Relaxed structures: Mo4SSe6Te

In Mo4SSe6Te, one Se atom in 24 (site 2 of 6) was replaced by Cl or As. All runs used one cell of 48 atoms, in which the atoms and the lattice relaxed.

Mo4SSe6Te (P3m1), relaxed in r2SCAN+D3(BJ):
{"group": "P3m1", "cell": {"a": 3.311, "c": 26.154}, "sites": [["Mo", "1a", 0, 0, 0.3674], ["Mo", "1a", 0, 0, 0.8804], ["Mo", "1b", "1/3", "2/3", 0.1198], ["Mo", "1b", "1/3", "2/3", 0.6312], ["S", "1b", "1/3", "2/3", 0.9377], ["Se", "1a", 0, 0, 0.0566], ["Se", "1a", 0, 0, 0.183], ["Se", "1a", 0, 0, 0.568], ["Se", "1a", 0, 0, 0.6944], ["Se", "1b", "1/3", "2/3", 0.3047], ["Se", "1b", "1/3", "2/3", 0.8168], ["Te", "1b", "1/3", "2/3", 0.4398]]}

Mo4SSe6Te (P3m1), relaxed in rVV10:
{"group": "P3m1", "cell": {"a": 3.367, "c": 26.367}, "sites": [["Mo", "1a", 0, 0, 0.3672], ["Mo", "1a", 0, 0, 0.8807], ["Mo", "1b", "1/3", "2/3", 0.1195], ["Mo", "1b", "1/3", "2/3", 0.6316], ["S", "1b", "1/3", "2/3", 0.9382], ["Se", "1a", 0, 0, 0.0557], ["Se", "1a", 0, 0, 0.1833], ["Se", "1a", 0, 0, 0.5678], ["Se", "1a", 0, 0, 0.6955], ["Se", "1b", "1/3", "2/3", 0.3038], ["Se", "1b", "1/3", "2/3", 0.8164], ["Te", "1b", "1/3", "2/3", 0.4403]]}

Cl substituting for Se (site 2 of 6) in Mo4SSe6Te (P3m1), 1 in 24, relaxed in r2SCAN+D3(BJ):
{"group": "P3m1", "cell": {"a": 6.609, "c": 26.127}, "sites": [["Cl", "1a", 0, 0, 0.6926], ["Mo", "1a", 0, 0, 0.369], ["Mo", "1a", 0, 0, 0.8799], ["Mo", "1b", "1/3", "2/3", 0.1196], ["Mo", "1b", "1/3", "2/3", 0.6329], ["Mo", "3d", 0.0001, 0.5, 0.8798], ["Mo", "3d", 0.3333, 0.1667, 0.1196], ["Mo", "3d", 0.3381, 0.1691, 0.6332], ["Mo", "3d", 0.5, 0, 0.369], ["S", "1a", 0, 0, 0.0622], ["S", "3d", 0, 0.5, 0.0622], ["Se", "1a", 0, 0, 0.1834], ["Se", "1b", "1/3", "2/3", 0.3056], ["Se", "1b", "1/3", "2/3", 0.4324], ["Se", "1b", "1/3", "2/3", 0.8166], ["Se", "1b", "1/3", "2/3", 0.9432], ["Se", "3d", 0.001, 0.5005, 0.6963], ["Se", "3d", 0.3329, 0.1665, 0.8165], ["Se", "3d", 0.3332, 0.1666, 0.4324], ["Se", "3d", 0.3333, 0.1666, 0.3056], ["Se", "3d", 0.3335, 0.1667, 0.9432], ["Se", "3d", 0.5, 0, 0.1834], ["Te", "1a", 0, 0, 0.5596], ["Te", "3d", 0.5008, 0.0016, 0.5598]]}

Cl substituting for Se (site 2 of 6) in Mo4SSe6Te (P3m1), 1 in 24, relaxed in rVV10:
{"group": "P3m1", "cell": {"a": 6.718, "c": 26.351}, "sites": [["Cl", "1a", 0, 0, 0.6936], ["Mo", "1a", 0, 0, 0.3686], ["Mo", "1a", 0, 0, 0.8802], ["Mo", "1b", "1/3", "2/3", 0.1192], ["Mo", "1b", "1/3", "2/3", 0.6332], ["Mo", "3d", 0, 0.5, 0.8801], ["Mo", "3d", 0.0001, 0.5, 0.3686], ["Mo", "3d", 0.3333, 0.1667, 0.1192], ["Mo", "3d", 0.3372, 0.1686, 0.6336], ["S", "1a", 0, 0, 0.0616], ["S", "3d", 0, 0.5, 0.0616], ["Se", "1a", 0, 0, 0.1837], ["Se", "1b", "1/3", "2/3", 0.3045], ["Se", "1b", "1/3", "2/3", 0.4327], ["Se", "1b", "1/3", "2/3", 0.8162], ["Se", "1b", "1/3", "2/3", 0.9441], ["Se", "3d", 0.0009, 0.5004, 0.6972], ["Se", "3d", 0.3329, 0.1665, 0.8162], ["Se", "3d", 0.3333, 0.1666, 0.4327], ["Se", "3d", 0.3333, 0.1666, 0.3046], ["Se", "3d", 0.3335, 0.1667, 0.9441], ["Se", "3d", 0.5, 0, 0.1837], ["Te", "1a", 0, 0, 0.5592], ["Te", "3d", 0.5009, 0.0017, 0.5595]]}

As substituting for Se (site 2 of 6) in Mo4SSe6Te (P3m1), 1 in 24, relaxed in r2SCAN+D3(BJ):
{"group": "P3m1", "cell": {"a": 6.629, "c": 25.959}, "sites": [["As", "1a", 0, 0, 0.6976], ["Mo", "1a", 0, 0, 0.3696], ["Mo", "1a", 0, 0, 0.8779], ["Mo", "1b", "1/3", "2/3", 0.1187], ["Mo", "1b", "1/3", "2/3", 0.6357], ["Mo", "3d", 0, 0.5, 0.3696], ["Mo", "3d", 0.3323, 0.1661, 0.6355], ["Mo", "3d", 0.3333, "1/6", 0.1187], ["Mo", "3d", 0.5001, 0.0002, 0.8775], ["S", "1a", 0, 0, 0.0611], ["S", "3d", 0, 0.5, 0.0611], ["Se", "1a", 0, 0, 0.1828], ["Se", "1b", "1/3", "2/3", 0.306], ["Se", "1b", "1/3", "2/3", 0.4333], ["Se", "1b", "1/3", "2/3", 0.8142], ["Se", "1b", "1/3", "2/3", 0.9412], ["Se", "3d", 0.3317, 0.1658, 0.8142], ["Se", "3d", 0.3333, 0.1667, 0.306], ["Se", "3d", 0.3333, 0.1667, 0.4333], ["Se", "3d", 0.3338, 0.1669, 0.9414], ["Se", "3d", 0.5, 0, 0.1828], ["Se", "3d", 0.5003, 0.0006, 0.6978], ["Te", "1a", 0, 0, 0.5624], ["Te", "3d", 0.0012, 0.5006, 0.562]]}

As substituting for Se (site 2 of 6) in Mo4SSe6Te (P3m1), 1 in 24, relaxed in rVV10:
{"group": "P3m1", "cell": {"a": 6.74, "c": 26.216}, "sites": [["As", "1a", 0, 0, 0.6979], ["Mo", "1a", 0, 0, 0.369], ["Mo", "1a", 0, 0, 0.8789], ["Mo", "1b", "1/3", "2/3", 0.1186], ["Mo", "1b", "1/3", "2/3", 0.6352], ["Mo", "3d", 0, 0.5, 0.369], ["Mo", "3d", 0.3322, 0.1661, 0.6351], ["Mo", "3d", 0.3333, "1/6", 0.1186], ["Mo", "3d", 0.5001, 0.0002, 0.8785], ["S", "1a", 0, 0, 0.0608], ["S", "3d", 0, 0.5, 0.0608], ["Se", "1a", 0, 0, 0.1833], ["Se", "1b", "1/3", "2/3", 0.3048], ["Se", "1b", "1/3", "2/3", 0.4332], ["Se", "1b", "1/3", "2/3", 0.8146], ["Se", "1b", "1/3", "2/3", 0.9427], ["Se", "3d", 0.3317, 0.1658, 0.8146], ["Se", "3d", 0.3333, 0.1667, 0.3049], ["Se", "3d", 0.3333, 0.1667, 0.4332], ["Se", "3d", 0.3338, 0.1669, 0.9429], ["Se", "3d", 0.5, 0, 0.1833], ["Se", "3d", 0.5003, 0.0006, 0.698], ["Te", "1a", 0, 0, 0.5614], ["Te", "3d", 0.0011, 0.5005, 0.5611]]}
